Crystal record: ZrTi3S8 (R-3m)

This crystal was built from HfTi3Te8 (R-3m) by replacing Te by S, then replacing Hf by Zr.

Method
We optimised the atoms and lattice with plane-wave r2SCAN+D3(BJ) in VASP, keeping the symmetry. We then ran the hybrid HSE06+D3(BJ) (VASP) on the result. For comparison we relaxed it with rev-vdW-DF2 (VASP).

Computing times, on virtual CPUs of a shared Intel Xeon server
Method | k-points | One run
r2SCAN+D3(BJ) (VASP) | 6×6×6 | not given
r2SCAN+D3(BJ) (GPAW) | 6×6×6 | 8.4 min on 8 CPUs
rev-vdW-DF2 (VASP) | 6×6×6 | not given
r2SCAN0 (VASP) | 3×3×3 | not given
HSE06+D3(BJ) (VASP) | 3×3×3 | not given
One run is the wall time to compute the 12-atom cell from scratch, at fixed geometry with those k-points, plus any analysis of its bands, orbitals and charges, which differs between methods.

The formation energy's elemental references include the S8 molecule.

Structure
data_ZrTi3S8
_symmetry_space_group_name_H-M 'R-3m'
_symmetry_Int_Tables_number 166
_cell_length_a 6.956
_cell_length_b 6.956
_cell_length_c 17.674
_cell_angle_alpha 90
_cell_angle_beta 90
_cell_angle_gamma 120
loop_
_atom_site_label
_atom_site_fract_x
_atom_site_fract_y
_atom_site_fract_z
Ti1 0 0.5 0
S1 0 0 0.255
S2 0.1734 0.3469 0.0804
Zr1 0 0 0

Properties
Property | r2SCAN+D3(BJ) | HSE06+D3(BJ) | rev-vdW-DF2
Band gap (eV) | 0.32 | 0.78 | 0.00
Formation energy (eV/atom) | −1.623 | n/a | −1.502
Volume per atom (Å³) | 20.57 | n/a | 20.41
Harmonic-mean electron mass (m_e) | 0.532 | n/a | n/a
Harmonic-mean hole mass (m_e) | 0.27 | n/a | n/a

In r2SCAN+D3(BJ) the gap is direct; the valence edge is mainly S p; the conduction edge is mainly Ti d. r2SCAN0 typically makes a semiconductor's gap 0.7 eV too wide. The hybrid r2SCAN0 in the program VASP disagrees on the band gap, giving 1.63 eV. The tight-binding model GFN1-xTB has no result, as it relaxes the crystal to another structure.